Crystal record: ScBN2 (P-62m)

This crystal was modelled from AlBN2 (P-62m; itself made from BN by substitution) by replacing Al by Sc.

Structure relaxed by rev-vdW-DF2 in the program Quantum ESPRESSO. Relaxed separately: LDA (VASP).

Computing times, on virtual CPUs of a shared server
Method | k-points | One run
rev-vdW-DF2 (Quantum ESPRESSO) | 7×7×5 | 2.3 min on 6 CPUs
LDA (VASP) | 7×7×5 | not given
One run is the wall time to compute the 12-atom cell from scratch, at fixed geometry with those k-points, plus any analysis of its bands, orbitals and charges, which differs between methods.

The cell's proportions changed by 26% as it relaxed. A machine-learned potential finds that this structure, once disturbed, distorts and gains at least 420 meV per atom. The density of states is a broadened average over interpolated bands, and can be 20% or more from the value at the Fermi level itself. The orbitals' densities at the program's own Fermi level add up to more than the rev-vdW-DF2 density of states. Two such values in three are over 10% too low, and some by half. A review of the runs doubts the density of states, as the average over energy may be centred away from the program's own Fermi level.

The crystal is hexagonal (P-62m). Its primitive cell in fractional coordinates:
a, b, c = 5.255, 5.255, 5.381 Å; α, β, γ = 90°, 90°, 120°
B 0.3333 0.6667 0.5
B 0.6667 0.3333 0.5
B 0 0 0
N 0.5753 0.5753 0.5
N 0.732 0 0
N 0 0.4247 0.5
N 0 0.732 0
N 0.4247 0 0.5
N 0.268 0.268 0
Sc 0.3333 0.6667 0
Sc 0.6667 0.3333 0
Sc 0 0 0.5

Property | rev-vdW-DF2 | LDA
Formation energy (eV/atom) | −0.962 | −1.105
Volume per atom (Å³) | 10.73 | 10.14
Density of states within 0.4 eV of E_F (states/eV per atom) | 0.10 | 0.11

It has no band gap in rev-vdW-DF2, and the states at the Fermi level are mainly N p and Sc d.